Crystal record: AgGa2Ge5 (Fmmm)

AgGa2Ge5 was built from AgGa2Al5 (C2/m) by replacing Al by Ge.

Method
Structure relaxed by PBEsol in our DFT code. Relaxed separately: the hybrid HSE06 (our DFT code).

Computing times, on virtual CPUs of a shared AMD EPYC server
Method | k-points | One run
PBEsol (our DFT code) | 7×7×9 | 72 s on 1 CPU
MS-PBEl (VASP) | 7×7×9 | not given
HSE06 (our DFT code) | 6×6×7 | 96 s on 6 CPUs
One run is the wall time to compute the 8-atom cell from scratch, at fixed geometry with those k-points, plus any analysis of its bands, orbitals and charges, which differs between methods.

A machine-learned potential finds that this structure, once disturbed, distorts and gains at least 12 meV per atom. PBEsol: This metal's shear constants change too much with the k-mesh or smearing to give. HSE06 tends to make a metal's bands too wide and its moments too large, so a GGA is often nearer to measurement. The density of states is a broadened average over interpolated bands, and can be 20% or more from the value at the Fermi level itself.

Structure
Orthorhombic, Fmmm (No. 69), with a = 8.040 Å, b = 8.188 Å, c = 8.804 Å
Ge 4b (0, 0, 1/2), 8c (0, 1/4, 1/4), 8e (1/4, 1/4, 0)
Ga 8d (1/4, 0, 1/4)
Ag 4a (0, 0, 0)

Properties
Property | PBEsol | HSE06
Formation energy (eV/atom) | 0.188 | 0.316
Volume per atom (Å³) | 18.11 | 18.69
Bulk modulus (GPa) | 76 | n/a
Density of states at E_F (states/eV per atom) | 0.38 | 0.32
Highest phonon at Γ (cm⁻¹) | 149 | n/a

It has no band gap in PBEsol. It has none in HSE06 either. r2SCAN in the program GPAW has no result, as its relaxation didn't settle in 14 steps. The hybrid HSE03 in our DFT code has no result, as it relaxes the crystal to another structure.

Stability
At 0 K, PBEsol finds it unstable, with imaginary vibration at the zone centre (down to 43i cm⁻¹). In PBEsol it is unstable against its elements.